Computed properties of LaRhPdGa2 (P4/nmm)

The starting structure is a calculated one from the Open Quantum Materials Database.

r2SCAN: meta-GGA DFT (our DFT code), gave the structure
HSE06: hybrid DFT (our DFT code), at the r2SCAN geometry
PBEsol: plane-wave DFT (our DFT code), relaxed for itself
PET-OMat-S: machine-learned potential, relaxed for itself

Computing times, on virtual CPUs of a shared AMD EPYC server
Method | k-points | One run
r2SCAN (our DFT code) | 7×7×3 | 43 s on 1 CPU
r2SCAN (GPAW) | 7×7×3 | not given
PBEsol (our DFT code) | 7×7×3 | 23 s on 1 CPU
OFR2 (VASP) | 7×7×3 | not given
r2SCAN+SOC (our DFT code) | 7×7×3 | 48 s on 2 CPUs
HSE06 (our DFT code) | 7×7×3 | 52 s on 6 CPUs
PET-OMat-S | n/a | under 1 s on 1 CPU
One run is the wall time to compute the 10-atom cell from scratch, at fixed geometry with those k-points, plus any analysis of its bands, orbitals and charges, which differs between methods.

HSE06 tends to make a metal's bands too wide and its moments too large, so a GGA is often nearer to measurement. The density of states is a broadened average over interpolated bands, and can be 20% or more from the value at the Fermi level itself.

The crystal is tetragonal (P4/nmm). Its primitive cell in POSCAR format:
LaRhPdGa2
1.0
4.367 0 0
0 4.367 0
0 0 10.0499
Ga Rh Pd La
4 2 2 2
Direct
0 0 0.5
0.5 0.5 0.5
0.5 0 0.8812
0 0.5 0.1188
0 0 0
0.5 0.5 0
0.5 0 0.6299
0 0.5 0.3701
0.5 0 0.2393
0 0.5 0.7607

At 0 K, PBEsol finds no imaginary vibration at the zone centre.

Property | r2SCAN | HSE06 | PBEsol | PET-OMat-S
Formation energy (eV/atom) | −0.898 | n/a | −0.834 | −0.828
Volume per atom (Å³) | 19.17 | n/a | 18.71 | 19.61
Bulk modulus (GPa) | n/a | n/a | 119 | 99
Density of states at E_F (states/eV per atom) | 0.50 | 0.41 | 0.54 | n/a
Shear modulus (GPa) | n/a | n/a | 32 | 26
Debye temperature from elasticity (K) | n/a | n/a | 243 | 223
Highest phonon at Γ (cm⁻¹) | n/a | n/a | 247 | 235

It has no band gap in r2SCAN. It has none in HSE06 either.